Relaxed structures: H2CuSeO5

One point defect at a time was put into H2CuSeO5: H vacancy (site 2 of 2); O vacancy (site 5 of 5); F interstitial. The perfect cell has 36 atoms. Its lattice was held, and the atoms relaxed.

H2CuSeO5 (P-1), spin-polarized, relaxed in PBEsol:
{"group": "P-1", "cell": {"a": 5.216, "b": 5.523, "c": 7.574, "alpha": 100.18, "beta": 108.05, "gamma": 100.5}, "sites": [["Cu", "1a", 0, 0, 0], ["Cu", "1h", 0.5, 0.5, 0.5], ["H", "2i", 0.0149, 0.6417, 0.6901], ["H", "2i", 0.1467, 0.5605, 0.2213], ["O", "2i", 0.1574, 0.4075, 0.2752], ["O", "2i", 0.2392, 0.8326, 0.1611], ["O", "2i", 0.2955, 0.7657, 0.6618], ["O", "2i", 0.3001, 0.1734, 0.9321], ["O", "2i", 0.3077, 0.2269, 0.583], ["Se", "2i", 0.4085, 0.0751, 0.7526]]}

H2CuSeO5 (P-1), spin-polarized, relaxed in r2SCAN:
{"group": "P-1", "cell": {"a": 5.101, "b": 5.562, "c": 7.461, "alpha": 103.17, "beta": 106.21, "gamma": 98.05}, "sites": [["Cu", "1a", 0, 0, 0], ["Cu", "1h", 0.5, 0.5, 0.5], ["H", "2i", 0.0278, 0.6712, 0.6656], ["H", "2i", 0.0908, 0.5223, 0.2331], ["O", "2i", 0.1302, 0.3838, 0.2898], ["O", "2i", 0.2198, 0.8084, 0.1533], ["O", "2i", 0.3042, 0.8393, 0.6255], ["O", "2i", 0.325, 0.1794, 0.9623], ["O", "2i", 0.3316, 0.3369, 0.6556], ["Se", "2i", 0.4312, 0.1268, 0.7694]]}

A neutral H vacancy (site 2 of 2) in H2CuSeO5 (P-1), 36-atom cell, spin-polarized, relaxed in PBEsol:
35
Lattice="-4.3554 -5.3141 -0.0217 2.9595 -2.0163 6.8756 -6.0706 5.5948 0.2379" pbc="T T T"
Cu -5.229 0.208 0.109
Cu -4.371 -5.168 0.196
O -1.625 -0.9 0.39
O -6.844 -0.824 0.365
O -4.263 -1.209 0.99
O -5.057 4.196 1.216
Se -2.735 -1.058 1.642
Se -7.816 -0.935 1.717
H -5.597 2.564 1.755
O -4.429 -4.159 2.003
O -5.457 1.654 2.141
O -2.302 -2.553 2.295
H -0.946 0.925 2.446
H -6.349 1.261 2.432
O -3.052 2.964 2.506
O -7.651 0.352 2.731
O -2.608 0.139 2.752
Cu -3.299 -3.723 3.359
Cu -4.145 1.832 3.601
O 0.232 -2.116 4.373
O -4.358 -4.698 4.534
H -1.162 -2.984 4.535
O -5.011 -1.993 4.542
O -5.273 0.718 4.687
O -2.059 -3.376 4.804
H -6.356 -2.843 4.8
O -2.906 2.098 5.092
H -1.903 -4.241 5.278
Se 0.4 -0.816 5.358
Se -4.864 -0.675 5.502
H -2.778 1.21 5.526
O -2.371 -5.914 5.863
O -3.265 -0.448 6.013
O -0.651 -0.791 6.648
O -5.83 -0.678 6.866

A neutral H vacancy (site 2 of 2) in H2CuSeO5 (P-1), 36-atom cell, spin-polarized, relaxed in r2SCAN:
35
Lattice="-4.3667 -5.4714 -0.0372 2.9993 -2.0821 6.8625 -5.8345 5.5555 0.0355" pbc="T T T"
Cu -4.379 -5.339 0.173
O -6.703 -1.013 0.215
O -1.589 -0.961 0.36
O -4.182 -1.321 0.941
O -4.869 4.156 1.052
Se -7.657 -1.173 1.553
Se -2.678 -1.179 1.601
H -5.552 2.404 1.639
O -4.426 -4.315 1.917
O -5.335 1.529 2.018
O -2.248 -2.658 2.236
H -6.177 1.097 2.315
O -2.903 2.872 2.318
H -0.917 0.928 2.368
O -7.492 0.074 2.6
O -2.568 -0.001 2.721
Cu -3.257 -3.872 3.286
Cu -3.969 1.75 3.465
O -4.788 -2.081 4.278
O 0.35 -2.12 4.266
H -1.098 -3.112 4.433
O -4.273 -4.899 4.502
H -6.157 -3.042 4.593
O -5.058 0.607 4.577
O -1.947 -3.519 4.734
O -2.65 2.047 4.945
H -1.729 -4.36 5.185
Se 0.504 -0.86 5.291
Se -4.633 -0.818 5.298
H -2.461 1.184 5.362
O -2.297 -6.152 5.802
O -3.062 -0.631 5.829
O -0.515 -0.932 6.584
O -5.576 -0.924 6.655
Cu -2.115 -2.005 6.843

A neutral O vacancy (site 5 of 5) in H2CuSeO5 (P-1), 36-atom cell, spin-polarized, relaxed in PBEsol:
35
Lattice="-4.3554 -5.3141 -0.0217 2.9595 -2.0163 6.8756 -6.0706 5.5948 0.2379" pbc="T T T"
Cu -5.189 0.144 0.161
O -1.563 -1.016 0.505
O -6.805 -0.759 0.781
O -4.15 -1.039 1.277
O -5.106 4.425 1.383
H -4.437 -2.616 1.611
Se -2.574 -0.667 1.782
H -5.473 2.842 1.773
O -4.409 -3.564 1.96
Se -7.929 -0.58 1.988
O -5.441 1.897 2.121
H -5.376 -3.834 2.158
O -2.462 0.893 2.321
H -6.376 1.651 2.407
O -7.884 0.96 2.652
O -2.25 -1.706 3.02
O -7.699 -1.703 3.183
Cu -3.221 -3.512 3.473
Cu -4.236 1.872 3.659
O -4.988 0.037 3.981
O 0.237 -2.754 4.647
O -4.799 -2.63 4.592
H -1.153 -3.359 4.846
H -2.014 2.049 4.824
O -2.128 -3.654 5.044
Se 0.283 -1.109 5.049
O -2.941 1.805 5.129
Se -4.763 -1.064 5.197
H -2.12 -4.627 5.351
H -2.909 0.855 5.473
O -2.485 -6.163 5.685
O -3.254 -0.706 5.856
O -5.893 -0.863 6.395
O -0.692 -0.94 6.443
Cu -3.155 3.55 6.989

A neutral O vacancy (site 5 of 5) in H2CuSeO5 (P-1), 36-atom cell, spin-polarized, relaxed in r2SCAN:
35
Lattice="-4.3667 -5.4714 -0.0372 2.9993 -2.0821 6.8625 -5.8345 5.5555 0.0355" pbc="T T T"
O -1.562 -1.003 0.509
O -6.686 -0.893 0.515
O -4.114 -1.144 1.195
O -4.893 4.437 1.285
H -4.465 -2.786 1.551
H -5.246 2.742 1.574
Se -2.595 -0.759 1.763
Se -7.712 -0.726 1.789
O -4.443 -3.71 1.905
O -5.216 1.812 1.901
H -5.378 -3.94 2.136
H -6.136 1.576 2.168
O -2.54 0.805 2.327
O -7.664 0.834 2.392
O -7.384 -1.818 2.941
O -2.228 -1.799 2.964
Cu -3.166 -3.678 3.413
Cu -4.004 1.757 3.471
O -4.914 -0.207 3.864
O -4.613 -2.842 4.53
O 0.454 -2.903 4.563
H -1.815 1.929 4.741
H -1.04 -3.6 4.752
Se 0.456 -1.229 4.922
O -1.984 -3.845 4.975
O -2.735 1.696 5.006
Se -4.597 -1.25 5.061
H -1.986 -4.794 5.284
H -2.719 0.767 5.343
O -2.39 -6.39 5.605
O -3.09 -0.871 5.666
O -5.646 -1.06 6.315
O -0.538 -1.115 6.279
Cu -2.08 -2.051 6.836
Cu 2.956 -2.078 6.807

A neutral F interstitial in H2CuSeO5 (P-1), 36-atom cell, spin-polarized, relaxed in PBEsol:
37
Lattice="-4.3554 -5.3141 -0.0217 2.9595 -2.0163 6.8756 -6.0706 5.5948 0.2379" pbc="T T T"
F -6.582 2.641 0.309
O -1.709 -0.729 0.403
O -6.796 -0.945 0.613
O -4.223 -1.04 1.266
O -5.088 4.41 1.39
H -4.574 -2.696 1.553
H -5.481 2.566 1.703
Se -2.633 -0.755 1.781
O -4.495 -3.645 1.87
Se -7.86 -0.709 1.879
H -5.413 -3.938 2.192
O -5.274 1.731 2.222
H -6.192 1.348 2.469
O -7.637 0.743 2.625
O -2.478 0.662 2.599
O -2.253 -2.064 2.726
O -7.588 -1.911 3.022
Cu -3.286 -3.576 3.425
Cu -4.182 1.899 3.752
O 0.077 0.196 4.106
O -5.156 -2.395 4.347
O -5.107 0.331 4.283
O 0.207 -2.46 4.536
H -1.161 -3.196 4.72
O -2.078 -3.568 4.959
H -2.234 2.199 4.961
Se -4.786 -1.042 5.206
Se 0.355 -0.981 5.241
H -1.985 -4.521 5.271
O -3.175 2.098 5.302
O -3.145 -1.08 5.464
O -2.407 -6.02 5.739
H -3.372 1.155 6.354
O -0.717 -0.794 6.508
O -5.775 -0.896 6.552
Cu -2.253 -1.945 6.912
Cu -7.449 -1.748 7

A neutral F interstitial in H2CuSeO5 (P-1), 36-atom cell, spin-polarized, relaxed in r2SCAN (doubtful):
37
Lattice="-4.3667 -5.4714 -0.0372 2.9993 -2.0821 6.8625 -5.8345 5.5555 0.0355" pbc="T T T"
F -6.69 2.611 0.249
O -6.623 -1.046 0.477
O -1.672 -0.562 0.477
O -4.871 4.334 1.18
O -4.125 -1.056 1.25
H -4.482 -2.797 1.465
H -5.324 2.502 1.549
Se -7.705 -0.877 1.717
O -4.432 -3.737 1.76
Se -2.586 -0.748 1.813
O -5.13 1.654 2.003
H -5.328 -3.962 2.109
H -6.024 1.304 2.238
O -7.572 0.631 2.383
O -2.171 -2.034 2.731
O -2.486 0.686 2.654
O -7.403 -2.018 2.863
Cu -3.202 -3.753 3.304
Cu -3.952 1.76 3.604
O 0.189 -0.016 3.918
O -4.914 0.029 4.022
O -4.754 -2.691 4.191
O 0.386 -2.653 4.494
H -1.102 -3.414 4.612
O -1.997 -3.768 4.847
Se -4.538 -1.261 4.985
H -2.007 1.675 4.968
H -1.893 -4.708 5.139
Se 0.497 -1.108 5.098
O -2.922 1.886 5.218
O -2.943 -1.149 5.37
O -2.313 -6.274 5.578
O -5.528 -1.174 6.3
O -0.561 -0.898 6.346
H -3.361 1.013 6.312
Cu -7.152 -2.039 6.723
Cu -2.09 -2.02 6.844
